Relaxed structures: Pd13Tl9

One point defect at a time was put into Pd13Tl9: Pd vacancy (site 1 of 4); Pd vacancy (site 4 of 4); Pd interstitial. The perfect cell has 44 atoms. Its lattice was held, and the atoms relaxed.

A neutral Pd vacancy (site 1 of 4) in Pd13Tl9 (P-3m1), 44-atom cell, relaxed in r2SCAN:
{"group": "P-3m1", "cell": {"a": 9.057, "c": 11.427}, "sites": [["Pd", "1b", 0, 0, 0.5], ["Pd", "3e", 0, 0.5, 0], ["Pd", "3f", 0, 0.5, 0.5], ["Pd", "6i", 0.0012, 0.5006, 0.7499], ["Pd", "6i", 0.1586, 0.3173, 0.6239], ["Pd", "6i", 0.1598, 0.3195, 0.1252], ["Tl", "2c", 0, 0, 0.2458], ["Tl", "2d", "1/3", "2/3", 0.1249], ["Tl", "2d", "1/3", "2/3", 0.6265], ["Tl", "6i", 0.1922, 0.3844, 0.8778], ["Tl", "6i", 0.1928, 0.3856, 0.3772]]}

A neutral Pd vacancy (site 1 of 4) in Pd13Tl9 (P-3m1), 44-atom cell, relaxed in PBEsol:
{"group": "P-3m1", "cell": {"a": 8.976, "c": 11.3}, "sites": [["Pd", "1b", 0, 0, 0.5], ["Pd", "3e", 0, 0.5, 0], ["Pd", "3f", 0, 0.5, 0.5], ["Pd", "6i", 0.0008, 0.5004, 0.7499], ["Pd", "6i", 0.1584, 0.3169, 0.6242], ["Pd", "6i", 0.1596, 0.3191, 0.1247], ["Tl", "2c", 0, 0, 0.2452], ["Tl", "2d", "1/3", "2/3", 0.1254], ["Tl", "2d", "1/3", "2/3", 0.6262], ["Tl", "6i", 0.1926, 0.3853, 0.8773], ["Tl", "6i", 0.1929, 0.3857, 0.3771]]}

A neutral Pd vacancy (site 4 of 4) in Pd13Tl9 (P-3m1), 44-atom cell, relaxed in r2SCAN:
43
Lattice="9.0572 0 0 -4.5286 7.8437 0 0 0 11.4268" pbc="T T T"
Pd 9.042 0.009 0.025
Pd 2.295 3.904 0.012
Tl 2.597 1.406 1.399
Tl 6.492 1.481 1.403
Pd 0.048 2.582 1.412
Tl 4.61 4.892 1.399
Tl -0.223 5.358 1.441
Pd 2.317 6.511 1.412
Tl 9.055 0.001 2.832
Pd 2.289 3.908 2.835
Pd 4.551 0.003 2.866
Pd 6.801 3.901 2.866
Pd 2.169 1.244 4.256
Tl 4.537 2.61 4.265
Tl 0.013 3.026 4.3
Pd 4.536 5.343 4.256
Tl -1.911 6.332 4.288
Tl 1.914 6.32 4.3
Pd 6.907 1.241 4.357
Pd -2.262 3.928 5.719
Pd 2.273 3.917 5.705
Pd -4.497 7.826 5.704
Pd -0.005 7.839 5.719
Tl 2.609 1.507 7.108
Tl 6.421 1.522 7.136
Pd -0.009 2.492 7.121
Tl 4.528 4.831 7.108
Pd -2.353 6.588 7.141
Pd 2.366 6.606 7.121
Tl 0.006 5.226 7.155
Pd -2.268 3.944 8.577
Pd 2.266 3.921 8.562
Tl -4.518 7.837 8.568
Pd -0.021 7.836 8.577
Pd 6.904 1.243 9.973
Pd 2.159 1.262 10.03
Tl 4.535 2.611 10.002
Tl 0.008 3.039 10.023
Pd 4.515 5.343 10.03
Tl 1.901 6.318 10.023
Tl -1.947 6.353 10.108
Pd 4.546 0.003 11.421
Pd 6.799 3.905 11.421

A neutral Pd vacancy (site 4 of 4) in Pd13Tl9 (P-3m1), 44-atom cell, relaxed in PBEsol:
43
Lattice="8.976 0 0 -4.488 7.7735 0 0 0 11.2996" pbc="T T T"
Pd 8.965 0.006 0.025
Pd 2.275 3.869 0.015
Tl 2.565 1.38 1.381
Tl 6.436 1.467 1.394
Pd 0.046 2.558 1.398
Tl 4.576 4.863 1.381
Tl -0.223 5.311 1.426
Pd 2.296 6.455 1.398
Pd 4.512 0.008 2.836
Tl 8.971 0.003 2.806
Pd 2.272 3.871 2.799
Pd 6.737 3.862 2.836
Pd 2.147 1.236 4.212
Tl 4.496 2.586 4.212
Tl 0.012 3.004 4.25
Pd 4.491 5.296 4.212
Tl -1.895 6.276 4.233
Tl 1.892 6.261 4.25
Pd 6.847 1.229 4.311
Pd 2.253 3.882 5.64
Pd -4.455 7.754 5.643
Pd -2.242 3.894 5.655
Pd -0.006 7.768 5.655
Tl 2.586 1.493 7.029
Pd -0.011 2.467 7.043
Tl 4.488 4.788 7.029
Pd 2.346 6.549 7.043
Tl 6.359 1.511 7.061
Tl 0.008 5.178 7.076
Pd -2.33 6.528 7.066
Pd -2.246 3.91 8.482
Pd 2.247 3.885 8.466
Tl -4.478 7.767 8.473
Pd -0.021 7.764 8.482
Pd 6.845 1.23 9.866
Pd 2.139 1.252 9.907
Tl 4.496 2.587 9.892
Tl 0.009 3.014 9.908
Pd 4.473 5.295 9.907
Tl 1.882 6.259 9.908
Tl -1.928 6.296 10.001
Pd 4.511 0.008 11.292
Pd 6.737 3.863 11.292

A neutral Pd interstitial in Pd13Tl9 (P-3m1), 44-atom cell, relaxed in r2SCAN:
{"group": "P3m1", "cell": {"a": 9.057, "c": 11.427}, "sites": [["Pd", "1a", 0, 0, 0.004], ["Pd", "1a", 0, 0, 0.5057], ["Pd", "1c", "2/3", "1/3", 0.1382], ["Pd", "3d", 0.0006, 0.5003, 0.7508], ["Pd", "3d", 0.1597, 0.3195, 0.6269], ["Pd", "3d", 0.1653, 0.3307, 0.1315], ["Pd", "3d", 0.3172, 0.1586, 0.8663], ["Pd", "3d", 0.3192, 0.1596, 0.3759], ["Pd", "3d", 0.5006, 0.0011, 0.5013], ["Pd", "3d", 0.501, 0.002, 0.2512], ["Pd", "3d", 0.5016, 0.0031, 0.0021], ["Tl", "1a", 0, 0, 0.2628], ["Tl", "1a", 0, 0, 0.7504], ["Tl", "1b", "1/3", "2/3", 0.1277], ["Tl", "1b", "1/3", "2/3", 0.6282], ["Tl", "1c", "2/3", "1/3", 0.3819], ["Tl", "1c", "2/3", "1/3", 0.8775], ["Tl", "3d", 0.1941, 0.3881, 0.8801], ["Tl", "3d", 0.1946, 0.3893, 0.3809], ["Tl", "3d", 0.3398, 0.1699, 0.111], ["Tl", "3d", 0.3851, 0.1925, 0.6212]]}

A neutral Pd interstitial in Pd13Tl9 (P-3m1), 44-atom cell, relaxed in PBEsol:
{"group": "P3m1", "cell": {"a": 8.976, "c": 11.3}, "sites": [["Pd", "1a", 0, 0, 0.0033], ["Pd", "1a", 0, 0, 0.5044], ["Pd", "1c", "2/3", "1/3", 0.1391], ["Pd", "3d", 0.0005, 0.5002, 0.751], ["Pd", "3d", 0.1596, 0.3191, 0.6275], ["Pd", "3d", 0.1654, 0.3307, 0.1317], ["Pd", "3d", 0.317, 0.1585, 0.866], ["Pd", "3d", 0.3191, 0.1595, 0.3746], ["Pd", "3d", 0.5003, 0.0006, 0.5015], ["Pd", "3d", 0.5014, 0.0028, 0.2513], ["Pd", "3d", 0.5022, 0.0045, 0.0025], ["Tl", "1a", 0, 0, 0.2612], ["Tl", "1a", 0, 0, 0.75], ["Tl", "1b", "1/3", "2/3", 0.1284], ["Tl", "1b", "1/3", "2/3", 0.6287], ["Tl", "1c", "2/3", "1/3", 0.3838], ["Tl", "1c", "2/3", "1/3", 0.877], ["Tl", "3d", 0.1942, 0.3884, 0.8805], ["Tl", "3d", 0.1945, 0.389, 0.381], ["Tl", "3d", 0.3396, 0.1698, 0.111], ["Tl", "3d", 0.3849, 0.1925, 0.6208]]}
